Monoclinic NbPt2PdSi4 from first principles

This crystal was built from TiPt2PdSi4 (Pm; itself made from PtSi by substitution) by replacing Ti by Nb.

Method
r2SCAN: meta-GGA DFT (VASP), gave the structure
PBEsol: plane-wave DFT (VASP), relaxed for itself
PET-MAD-S 1.6: machine-learned potential, relaxed for itself
mBEEF: meta-GGA DFT (VASP), relaxed for itself

Computing times, on virtual CPUs of a shared AMD EPYC server
Method | k-points | One run
r2SCAN (VASP) | 6×10×6 | 5.2 min on 2 CPUs
PBEsol (VASP) | 6×10×6 | 4.7 min on 1 CPU
mBEEF (VASP) | 6×10×6 | 3.3 min on 4 CPUs
r2SCAN+rVV10 (VASP) | 6×10×6 | 6.7 min on 2 CPUs
PET-MAD-S 1.6 | n/a | under 1 s on 1 CPU
One run is the wall time to compute the 8-atom cell from scratch, at fixed geometry with those k-points, plus any analysis of its bands, orbitals and charges, which differs between methods.

mBEEF is a meta-GGA that was fitted to molecules, solids and adsorption together. The density of states is a broadened average over interpolated bands, and can be 20% or more from the value at the Fermi level itself.

Structure
The crystal is monoclinic (Pm). Its primitive cell in fractional coordinates:
a, b, c = 5.715, 3.382, 6.382 Å; α, β, γ = 90°, 90.48°, 90°
Si 0.6736 0 0.0641
Si 0.3235 0.5 0.9245
Si 0.1768 0 0.4453
Si 0.8338 0.5 0.567
Nb 0.9922 0.5 0.1904
Pd 0.4976 0.5 0.3004
Pt 0.5022 0 0.6992
Pt 0.0003 0 0.8091

Stability
At 0 K, PET-MAD-S 1.6 finds no imaginary vibration in a supercell of 16 atoms.

Properties
Property | Method and value
Formation energy (eV/atom) | r2SCAN gives −0.506, PBEsol gives −0.573, PET-MAD-S 1.6 gives −0.522, mBEEF gives −0.504
Volume per atom (Å³) | r2SCAN gives 15.42, PBEsol gives 15.11, PET-MAD-S 1.6 gives 15.37, mBEEF gives 15.01
Bulk modulus (GPa) | PET-MAD-S 1.6 gives 154
Density of states at E_F (states/eV per atom) | r2SCAN gives 0.51, PBEsol gives 0.50, mBEEF gives 0.49

It has no band gap in r2SCAN.